Computed properties of HfNbRu2N4 (P3m1)

This crystal was derived from HfNbMo2N4 (P3m1; itself made from NbN by substitution) by replacing Mo by Ru.

r2SCAN: meta-GGA DFT (our DFT code), gave the structure
HSE06: hybrid DFT (our DFT code), at the r2SCAN geometry
PBEsol: plane-wave DFT (our DFT code), relaxed for itself
SevenNet-l3i5: machine-learned potential, relaxed for itself

Computing times, on virtual CPUs of a shared AMD EPYC server
Method | k-points | One run
r2SCAN (our DFT code) | 15×15×4 | 1.7 min on 1 CPU
PBEsol (our DFT code) | 15×15×4 | 63 s on 1 CPU
r2SCAN+rVV10 (our DFT code) | 15×15×4 | 70 s on 1 CPU
HSE06 (our DFT code) | 12×12×3 | 72 s on 6 CPUs
SevenNet-l3i5 | n/a | under 1 s on 1 CPU
One run is the wall time to compute the 8-atom cell from scratch, at fixed geometry with those k-points, plus any analysis of its bands, orbitals and charges, which differs between methods.

An atom moved by 1.3 Å as the cell relaxed, so its bonds may not be those that it was built with. HSE06 tends to make a metal's bands too wide and its moments too large, so a GGA is often nearer to measurement. The density of states is a broadened average over interpolated bands, and can be 20% or more from the value at the Fermi level itself.

The crystal is trigonal (P3m1). Its primitive cell in POSCAR format:
HfNbRu2N4
1.0
3.1193 0 0
-1.5597 2.7014 0
0 0 11.9088
N Nb Ru Hf
4 1 2 1
Direct
0.3333 0.6667 0.3092
0.3333 0.6667 0.0012
0.3333 0.6667 0.7705
0.3333 0.6667 0.5612
0.6667 0.3333 0.6427
0 0 0.2655
0.6667 0.3333 0.07
0 0 0.8799

At 0 K, PBEsol finds an imaginary vibration in a supercell of 400 atoms, which may only come from too few k-points.

Property | Method and value
Formation energy (eV/atom) | r2SCAN gives −0.465, PBEsol gives −0.465, SevenNet-l3i5 gives −0.369
Volume per atom (Å³) | r2SCAN gives 12.54, PBEsol gives 12.22, SevenNet-l3i5 gives 13.58
Density of states at E_F (states/eV per atom) | r2SCAN gives 0.40, HSE06 gives 0.32, PBEsol gives 0.42
Highest phonon at Γ (cm⁻¹) | PBEsol gives 640, SevenNet-l3i5 gives 553

It has no band gap in r2SCAN. It has none in HSE06 either. In VASP, PBEsol gives a formation energy of −0.522 eV/atom (while in our DFT code it gives −0.465 eV/atom). LDA in the program VASP disagrees on the formation energy, giving −0.648 eV/atom.